Tetragonal Ba4Mg4AlGa3 from first principles

Ba4Mg4AlGa3 was derived from BaMgGa (P4/nmm) by replacing 25% of the Ga by Al in an ordered pattern.

r2SCAN: meta-GGA DFT (VASP), gave the structure
PBEsol: plane-wave DFT (VASP), relaxed for itself
PET-OMAD-S: machine-learned potential, relaxed for itself

Computing times, on virtual CPUs of a shared Intel Xeon server
Method | k-points | One run
r2SCAN (VASP) | 5×5×5 | not given
r2SCAN (GPAW) | 5×5×5 | 22 min on 8 CPUs
PBEsol (VASP) | 5×5×5 | not given
MGGAC (VASP) | 5×5×5 | not given
HSE06 (VASP) | 3×3×3 | not given
PET-OMAD-S | n/a | under 1 s on 1 CPU
One run is the wall time to compute the 12-atom cell from scratch, at fixed geometry with those k-points, plus any analysis of its bands, orbitals and charges, which differs between methods.

Property | Method and value
Formation energy (eV/atom) | r2SCAN gives −0.325, PBEsol gives −0.282, PET-OMAD-S gives −0.271
Volume per atom (Å³) | r2SCAN gives 31.01, PBEsol gives 29.81, PET-OMAD-S gives 29.92
Bulk modulus (GPa) | PET-OMAD-S gives 24

It has no band gap in r2SCAN.

At 0 K, PET-OMAD-S finds no imaginary vibration in a supercell of 48 atoms.

The crystal is tetragonal (I4mm). Its primitive cell in POSCAR format:
Ba4Mg4AlGa3
1.0
-4.7944 4.7944 0
-4.7944 -4.7944 0
4.7944 0 8.0953
Mg Al Ga Ba
4 1 3 4
Direct
0.9959 0.9959 0.0017
0.5057 0.5057 0.0017
0.9959 0.5057 0.0017
0.5057 0.9959 0.0017
0.1527 0.1527 0.8055
0.6485 0.6485 0.7969
0.3495 0.8495 0.1991
0.8495 0.3495 0.1991
0.9184 0.9184 0.3367
0.4154 0.4154 0.3308
0.5813 0.0813 0.6626
0.0813 0.5813 0.6626